Relaxed structures: TaMo3Se6Te2

In TaMo3Se6Te2, one Mo atom in 12 (site 1 of 2) was replaced by In, W or Bi. All runs used one cell of 48 atoms, in which the atoms and the lattice relaxed.

TaMo3Se6Te2 (P-6m2), relaxed in r2SCAN+D3(BJ):
{"group": "P-6m2", "cell": {"a": 3.355, "c": 26.88}, "sites": [["Mo", "1b", 0, 0, 0.5], ["Mo", "2h", "1/3", "2/3", 0.2596], ["Se", "2g", 0, 0, 0.1987], ["Se", "2g", 0, 0, 0.3206], ["Se", "2h", "1/3", "2/3", 0.4391], ["Ta", "1a", 0, 0, 0], ["Te", "2h", "1/3", "2/3", 0.0742]]}

TaMo3Se6Te2 (P-6m2), relaxed in rVV10:
{"group": "P-6m2", "cell": {"a": 3.411, "c": 27.121}, "sites": [["Mo", "1b", 0, 0, 0.5], ["Mo", "2h", "1/3", "2/3", 0.26], ["Se", "2g", 0, 0, 0.1985], ["Se", "2g", 0, 0, 0.3216], ["Se", "2h", "1/3", "2/3", 0.4385], ["Ta", "1a", 0, 0, 0], ["Te", "2h", "1/3", "2/3", 0.0748]]}

TaMo3Se6Te2 (P-6m2), relaxed in HSE06+D3(BJ):
{"group": "P-6m2", "cell": {"a": 3.262, "c": 25.866}, "sites": [["Mo", "1b", 0, 0, 0.5], ["Mo", "2h", "1/3", "2/3", 0.2594], ["Se", "2g", 0, 0, 0.1958], ["Se", "2g", 0, 0, 0.3229], ["Se", "2h", "1/3", "2/3", 0.4364], ["Ta", "1a", 0, 0, 0], ["Te", "2h", "1/3", "2/3", 0.0789]]}

In substituting for Mo (site 1 of 2) in TaMo3Se6Te2 (P-6m2), 1 in 12, relaxed in r2SCAN+D3(BJ):
{"group": "P3m1", "cell": {"a": 6.826, "c": 26.518}, "sites": [["In", "1a", 0, 0, 0.2599], ["Mo", "1a", 0, 0, 0.7414], ["Mo", "1b", "1/3", "2/3", 0.4998], ["Mo", "3d", 0.3334, 0.1667, 0.4996], ["Mo", "3d", 0.5, 0.0001, 0.7414], ["Mo", "3d", 0.5031, 0.0062, 0.2572], ["Se", "1a", 0, 0, 0.4384], ["Se", "1a", 0, 0, 0.5606], ["Se", "1b", "1/3", "2/3", 0.1975], ["Se", "1b", "1/3", "2/3", 0.3173], ["Se", "1b", "1/3", "2/3", 0.6803], ["Se", "1b", "1/3", "2/3", 0.8024], ["Se", "3d", 0.0005, 0.5002, 0.4386], ["Se", "3d", 0.333, 0.1665, 0.8025], ["Se", "3d", 0.3334, 0.1667, 0.6803], ["Se", "3d", 0.3482, 0.1741, 0.1945], ["Se", "3d", 0.3548, 0.1774, 0.3215], ["Se", "3d", 0.5001, 0.0003, 0.5607], ["Ta", "1b", "1/3", "2/3", 0.001], ["Ta", "3d", 0.3537, 0.1768, 0.0012], ["Te", "1a", 0, 0, 0.0702], ["Te", "1a", 0, 0, 0.932], ["Te", "3d", 0.0002, 0.5001, 0.9264], ["Te", "3d", 0.001, 0.5005, 0.0757]]}

In substituting for Mo (site 1 of 2) in TaMo3Se6Te2 (P-6m2), 1 in 12, relaxed in rVV10:
{"group": "P3m1", "cell": {"a": 6.935, "c": 26.774}, "sites": [["In", "1a", 0, 0, 0.2605], ["Mo", "1a", 0, 0, 0.7408], ["Mo", "1b", "1/3", "2/3", 0.5001], ["Mo", "3d", 0.3334, 0.1667, 0.4998], ["Mo", "3d", 0.5001, 0.0001, 0.7409], ["Mo", "3d", 0.5032, 0.0064, 0.2579], ["Se", "1a", 0, 0, 0.4381], ["Se", "1a", 0, 0, 0.5614], ["Se", "1b", "1/3", "2/3", 0.1977], ["Se", "1b", "1/3", "2/3", 0.3185], ["Se", "1b", "1/3", "2/3", 0.6792], ["Se", "1b", "1/3", "2/3", 0.8025], ["Se", "3d", 0.0007, 0.5003, 0.4382], ["Se", "3d", 0.3329, 0.1664, 0.8025], ["Se", "3d", 0.3335, 0.1667, 0.6792], ["Se", "3d", 0.3494, 0.1747, 0.1943], ["Se", "3d", 0.3558, 0.1779, 0.323], ["Se", "3d", 0.5002, 0.0003, 0.5615], ["Ta", "1b", "1/3", "2/3", 0.0006], ["Ta", "3d", 0.3549, 0.1775, 0.0009], ["Te", "1a", 0, 0, 0.0704], ["Te", "1a", 0, 0, 0.9312], ["Te", "3d", 0.0002, 0.5001, 0.9253], ["Te", "3d", 0.0012, 0.5006, 0.0763]]}

In substituting for Mo (site 1 of 2) in TaMo3Se6Te2 (P-6m2), 1 in 12, relaxed in r2SCAN+rVV10:
{"group": "P3m1", "cell": {"a": 6.83, "c": 26.677}, "sites": [["In", "1a", 0, 0, 0.26], ["Mo", "1a", 0, 0, 0.7412], ["Mo", "1b", "1/3", "2/3", 0.4998], ["Mo", "3d", 0.3334, 0.1667, 0.4996], ["Mo", "3d", 0.5, 0.0001, 0.7413], ["Mo", "3d", 0.503, 0.0061, 0.2575], ["Se", "1a", 0, 0, 0.4388], ["Se", "1a", 0, 0, 0.5604], ["Se", "1b", "1/3", "2/3", 0.1979], ["Se", "1b", "1/3", "2/3", 0.3173], ["Se", "1b", "1/3", "2/3", 0.6804], ["Se", "1b", "1/3", "2/3", 0.802], ["Se", "3d", 0.0004, 0.5002, 0.4389], ["Se", "3d", 0.333, 0.1665, 0.8021], ["Se", "3d", 0.3334, 0.1667, 0.6804], ["Se", "3d", 0.3482, 0.1741, 0.195], ["Se", "3d", 0.3545, 0.1773, 0.3214], ["Se", "3d", 0.5001, 0.0002, 0.5605], ["Ta", "1b", "1/3", "2/3", 0.001], ["Ta", "3d", 0.3535, 0.1768, 0.0011], ["Te", "1a", 0, 0, 0.0699], ["Te", "1a", 0, 0, 0.9321], ["Te", "3d", 0.0002, 0.5001, 0.9267], ["Te", "3d", 0.0009, 0.5004, 0.0754]]}

In substituting for Mo (site 1 of 2) in TaMo3Se6Te2 (P-6m2), 1 in 12, relaxed in HSE06+D3(BJ):
{"group": "P3m1", "cell": {"a": 6.645, "c": 25.555}, "sites": [["In", "1a", 0, 0, 0.2603], ["Mo", "1a", 0, 0, 0.7415], ["Mo", "1b", "1/3", "2/3", 0.4998], ["Mo", "3d", 0.3334, 0.1667, 0.4994], ["Mo", "3d", 0.5001, 0.0001, 0.7416], ["Mo", "3d", 0.5024, 0.0048, 0.2564], ["Se", "1a", 0, 0, 0.4358], ["Se", "1a", 0, 0, 0.563], ["Se", "1b", "1/3", "2/3", 0.1942], ["Se", "1b", "1/3", "2/3", 0.319], ["Se", "1b", "1/3", "2/3", 0.678], ["Se", "1b", "1/3", "2/3", 0.8052], ["Se", "3d", 0.0009, 0.5004, 0.4359], ["Se", "3d", 0.3329, 0.1664, 0.8052], ["Se", "3d", 0.3335, 0.1667, 0.678], ["Se", "3d", 0.3469, 0.1735, 0.191], ["Se", "3d", 0.3566, 0.1783, 0.3237], ["Se", "3d", 0.5002, 0.0005, 0.5631], ["Ta", "1b", "1/3", "2/3", 0.001], ["Ta", "3d", 0.3501, 0.175, 0.0018], ["Te", "1a", 0, 0, 0.0755], ["Te", "1a", 0, 0, 0.9276], ["Te", "3d", 0.0008, 0.5004, 0.0802], ["Te", "3d", 0.5004, 0.0008, 0.9233]]}

W substituting for Mo (site 1 of 2) in TaMo3Se6Te2 (P-6m2), 1 in 12, relaxed in r2SCAN+D3(BJ) (doubtful: the cells may differ in a second way, such as a distortion that only some of them made, so their differences needn't come from the stated change):
{"group": "P3m1", "cell": {"a": 6.717, "c": 26.928}, "sites": [["Mo", "1a", 0, 0, 0.74], ["Mo", "1b", "1/3", "2/3", 0.5001], ["Mo", "3d", 0.0001, 0.5001, 0.7398], ["Mo", "3d", 0.0013, 0.5006, 0.2602], ["Mo", "3d", 0.3333, "1/6", 0.5001], ["Se", "1a", 0, 0, 0.4393], ["Se", "1a", 0, 0, 0.5609], ["Se", "1b", "1/3", "2/3", 0.1991], ["Se", "1b", "1/3", "2/3", 0.3211], ["Se", "1b", "1/3", "2/3", 0.6791], ["Se", "1b", "1/3", "2/3", 0.8008], ["Se", "3d", 0, 0.5, 0.4393], ["Se", "3d", 0.3327, 0.1663, 0.3209], ["Se", "3d", 0.3331, 0.1666, 0.6791], ["Se", "3d", 0.3335, 0.1667, 0.1994], ["Se", "3d", 0.334, 0.167, 0.8007], ["Se", "3d", 0.5, 0, 0.5609], ["Ta", "1b", "1/3", "2/3", 0.9999], ["Ta", "3d", 0.3001, 0.15, 0.9999], ["Te", "1a", 0, 0, 0.0811], ["Te", "1a", 0, 0, 0.9186], ["Te", "3d", 0.5017, 0.0034, 0.0714], ["Te", "3d", 0.5017, 0.0035, 0.9283], ["W", "1a", 0, 0, 0.2601]]}

W substituting for Mo (site 1 of 2) in TaMo3Se6Te2 (P-6m2), 1 in 12, relaxed in rVV10 (doubtful: the cells may differ in a second way, such as a distortion that only some of them made, so their differences needn't come from the stated change):
{"group": "P3m1", "cell": {"a": 6.828, "c": 27.174}, "sites": [["Mo", "1a", 0, 0, 0.7396], ["Mo", "1b", "1/3", "2/3", 0.5001], ["Mo", "3d", 0.0001, 0.5001, 0.7394], ["Mo", "3d", 0.0014, 0.5007, 0.2607], ["Mo", "3d", 0.3333, 0.1667, 0.5001], ["Se", "1a", 0, 0, 0.4387], ["Se", "1a", 0, 0, 0.5614], ["Se", "1b", "1/3", "2/3", 0.1989], ["Se", "1b", "1/3", "2/3", 0.3222], ["Se", "1b", "1/3", "2/3", 0.678], ["Se", "1b", "1/3", "2/3", 0.8009], ["Se", "3d", 0, 0.5, 0.4387], ["Se", "3d", 0.3327, 0.1664, 0.322], ["Se", "3d", 0.3331, 0.1665, 0.6781], ["Se", "3d", 0.3338, 0.1669, 0.1992], ["Se", "3d", 0.3342, 0.1671, 0.8008], ["Se", "3d", 0.5, 0, 0.5614], ["Ta", "1b", "1/3", "2/3", 0.9999], ["Ta", "3d", 0.2975, 0.1487, 0.9999], ["Te", "1a", 0, 0, 0.0828], ["Te", "1a", 0, 0, 0.917], ["Te", "3d", 0.5019, 0.0038, 0.0718], ["Te", "3d", 0.5019, 0.0038, 0.928], ["W", "1a", 0, 0, 0.2605]]}

W substituting for Mo (site 1 of 2) in TaMo3Se6Te2 (P-6m2), 1 in 12, relaxed in r2SCAN+rVV10 (doubtful: the cells may differ in a second way, such as a distortion that only some of them made, so their differences needn't come from the stated change):
{"group": "P3m1", "cell": {"a": 6.726, "c": 27.085}, "sites": [["Mo", "1a", 0, 0, 0.74], ["Mo", "1b", "1/3", "2/3", 0.5001], ["Mo", "3d", 0.0001, 0.5, 0.7398], ["Mo", "3d", 0.0013, 0.5006, 0.2602], ["Mo", "3d", 0.3333, 0.1667, 0.5001], ["Se", "1a", 0, 0, 0.4396], ["Se", "1a", 0, 0, 0.5606], ["Se", "1b", "1/3", "2/3", 0.1995], ["Se", "1b", "1/3", "2/3", 0.3209], ["Se", "1b", "1/3", "2/3", 0.6793], ["Se", "1b", "1/3", "2/3", 0.8005], ["Se", "3d", 0, 0.5, 0.4396], ["Se", "3d", 0.3327, 0.1663, 0.3207], ["Se", "3d", 0.3331, 0.1666, 0.6794], ["Se", "3d", 0.3335, 0.1667, 0.1997], ["Se", "3d", 0.334, 0.167, 0.8004], ["Se", "3d", 0.5, 0, 0.5606], ["Ta", "1b", "1/3", "2/3", 0.9998], ["Ta", "3d", 0.3001, 0.15, 0.9998], ["Te", "1a", 0, 0, 0.0807], ["Te", "1a", 0, 0, 0.919], ["Te", "3d", 0.5017, 0.0034, 0.071], ["Te", "3d", 0.5017, 0.0034, 0.9287], ["W", "1a", 0, 0, 0.2601]]}

W substituting for Mo (site 1 of 2) in TaMo3Se6Te2 (P-6m2), 1 in 12, relaxed in HSE06+D3(BJ) (doubtful: the cells may differ in a second way, such as a distortion that only some of them made, so their differences needn't come from the stated change):
{"group": "P3m1", "cell": {"a": 6.563, "c": 25.799}, "sites": [["Mo", "1a", 0, 0, 0.7409], ["Mo", "1b", "1/3", "2/3", 0.5001], ["Mo", "3d", 0.0001, 0.5001, 0.7408], ["Mo", "3d", 0.0011, 0.5006, 0.2592], ["Mo", "3d", 0.3333, 0.1667, 0.5001], ["Se", "1a", 0, 0, 0.4366], ["Se", "1a", 0, 0, 0.5636], ["Se", "1b", "1/3", "2/3", 0.1953], ["Se", "1b", "1/3", "2/3", 0.3228], ["Se", "1b", "1/3", "2/3", 0.6773], ["Se", "1b", "1/3", "2/3", 0.8045], ["Se", "3d", 0.0001, 0.5, 0.4366], ["Se", "3d", 0.3331, 0.1666, 0.6774], ["Se", "3d", 0.3336, 0.1668, 0.3227], ["Se", "3d", 0.3341, 0.167, 0.8043], ["Se", "3d", 0.3344, 0.1672, 0.1955], ["Se", "3d", 0.5, 0, 0.5636], ["Ta", "1b", "1/3", "2/3", 0.9999], ["Ta", "3d", 0.3089, 0.1544, 0], ["Te", "1a", 0, 0, 0.0826], ["Te", "1a", 0, 0, 0.9174], ["Te", "3d", 0.5013, 0.0026, 0.0758], ["Te", "3d", 0.5013, 0.0027, 0.924], ["W", "1a", 0, 0, 0.2591]]}

Bi substituting for Mo (site 1 of 2) in TaMo3Se6Te2 (P-6m2), 1 in 12, relaxed in r2SCAN+D3(BJ):
{"group": "P3m1", "cell": {"a": 6.835, "c": 26.642}, "sites": [["Bi", "1a", 0, 0, 0.2595], ["Mo", "1a", 0, 0, 0.7406], ["Mo", "1b", "1/3", "2/3", 0.5001], ["Mo", "3d", 0.0001, 0.5, 0.7405], ["Mo", "3d", 0.3334, 0.1667, 0.4999], ["Mo", "3d", 0.5049, 0.0098, 0.2591], ["Se", "1a", 0, 0, 0.4391], ["Se", "1a", 0, 0, 0.5606], ["Se", "1b", "1/3", "2/3", 0.2], ["Se", "1b", "1/3", "2/3", 0.3181], ["Se", "1b", "1/3", "2/3", 0.6797], ["Se", "1b", "1/3", "2/3", 0.8013], ["Se", "3d", 0.0004, 0.5002, 0.4392], ["Se", "3d", 0.3331, 0.1666, 0.6798], ["Se", "3d", 0.334, 0.167, 0.8012], ["Se", "3d", 0.3619, 0.1809, 0.1949], ["Se", "3d", 0.3624, 0.1812, 0.3235], ["Se", "3d", 0.5001, 0.0002, 0.5607], ["Ta", "1b", "1/3", "2/3", 0.0002], ["Ta", "3d", 0.302, 0.151, 0.0005], ["Te", "1a", 0, 0, 0.0807], ["Te", "1a", 0, 0, 0.92], ["Te", "3d", 0.5012, 0.0025, 0.0716], ["Te", "3d", 0.5016, 0.0031, 0.9291]]}

Bi substituting for Mo (site 1 of 2) in TaMo3Se6Te2 (P-6m2), 1 in 12, relaxed in rVV10:
{"group": "P3m1", "cell": {"a": 6.951, "c": 26.856}, "sites": [["Bi", "1a", 0, 0, 0.2597], ["Mo", "1a", 0, 0, 0.7403], ["Mo", "1b", "1/3", "2/3", 0.5004], ["Mo", "3d", 0.0001, 0.5001, 0.7401], ["Mo", "3d", 0.3334, 0.1667, 0.5001], ["Mo", "3d", 0.5053, 0.0107, 0.2595], ["Se", "1a", 0, 0, 0.4387], ["Se", "1a", 0, 0, 0.5615], ["Se", "1b", "1/3", "2/3", 0.1999], ["Se", "1b", "1/3", "2/3", 0.3191], ["Se", "1b", "1/3", "2/3", 0.6787], ["Se", "1b", "1/3", "2/3", 0.8016], ["Se", "3d", 0.0006, 0.5003, 0.4389], ["Se", "3d", 0.3331, 0.1665, 0.6788], ["Se", "3d", 0.3342, 0.1671, 0.8015], ["Se", "3d", 0.3635, 0.1818, 0.325], ["Se", "3d", 0.3638, 0.1819, 0.1941], ["Se", "3d", 0.5001, 0.0003, 0.5616], ["Ta", "1b", "1/3", "2/3", 0.9998], ["Ta", "3d", 0.2999, 0.15, 0.0003], ["Te", "1a", 0, 0, 0.0821], ["Te", "1a", 0, 0, 0.9182], ["Te", "3d", 0.5011, 0.0022, 0.0716], ["Te", "3d", 0.5017, 0.0034, 0.9285]]}

Bi substituting for Mo (site 1 of 2) in TaMo3Se6Te2 (P-6m2), 1 in 12, relaxed in r2SCAN+rVV10:
{"group": "P3m1", "cell": {"a": 6.847, "c": 26.759}, "sites": [["Bi", "1a", 0, 0, 0.2595], ["Mo", "1a", 0, 0, 0.7406], ["Mo", "1b", "1/3", "2/3", 0.5001], ["Mo", "3d", 0.0001, 0.5, 0.7405], ["Mo", "3d", 0.3334, 0.1667, 0.4999], ["Mo", "3d", 0.505, 0.0101, 0.2591], ["Se", "1a", 0, 0, 0.4394], ["Se", "1a", 0, 0, 0.5604], ["Se", "1b", "1/3", "2/3", 0.2002], ["Se", "1b", "1/3", "2/3", 0.3179], ["Se", "1b", "1/3", "2/3", 0.68], ["Se", "1b", "1/3", "2/3", 0.8012], ["Se", "3d", 0.0004, 0.5002, 0.4394], ["Se", "3d", 0.3332, 0.1666, 0.68], ["Se", "3d", 0.3339, 0.1669, 0.8011], ["Se", "3d", 0.3618, 0.1809, 0.195], ["Se", "3d", 0.3625, 0.1813, 0.3233], ["Se", "3d", 0.5001, 0.0002, 0.5605], ["Ta", "1b", "1/3", "2/3", 0.0002], ["Ta", "3d", 0.3038, 0.1519, 0.0005], ["Te", "1a", 0, 0, 0.0799], ["Te", "1a", 0, 0, 0.9208], ["Te", "3d", 0.5011, 0.0022, 0.0713], ["Te", "3d", 0.5014, 0.0028, 0.9294]]}

Bi substituting for Mo (site 1 of 2) in TaMo3Se6Te2 (P-6m2), 1 in 12, relaxed in HSE06+D3(BJ):
{"group": "P3m1", "cell": {"a": 6.665, "c": 25.562}, "sites": [["Bi", "1a", 0, 0, 0.259], ["Mo", "1a", 0, 0, 0.7413], ["Mo", "1b", "1/3", "2/3", 0.5], ["Mo", "3d", 0.0001, 0.5001, 0.7412], ["Mo", "3d", 0.3334, 0.1667, 0.4996], ["Mo", "3d", 0.5043, 0.0086, 0.2578], ["Se", "1a", 0, 0, 0.4361], ["Se", "1a", 0, 0, 0.563], ["Se", "1b", "1/3", "2/3", 0.1962], ["Se", "1b", "1/3", "2/3", 0.3193], ["Se", "1b", "1/3", "2/3", 0.6777], ["Se", "1b", "1/3", "2/3", 0.8048], ["Se", "3d", 0.001, 0.5005, 0.4363], ["Se", "3d", 0.3332, 0.1666, 0.6778], ["Se", "3d", 0.334, 0.167, 0.8046], ["Se", "3d", 0.3626, 0.1813, 0.1905], ["Se", "3d", 0.3644, 0.1822, 0.3255], ["Se", "3d", 0.5002, 0.0005, 0.5631], ["Ta", "1b", "1/3", "2/3", 0.0004], ["Ta", "3d", 0.308, 0.154, 0.0014], ["Te", "1a", 0, 0, 0.0836], ["Te", "1a", 0, 0, 0.9186], ["Te", "3d", 0.5001, 0.0003, 0.0767], ["Te", "3d", 0.5018, 0.0035, 0.9255]]}
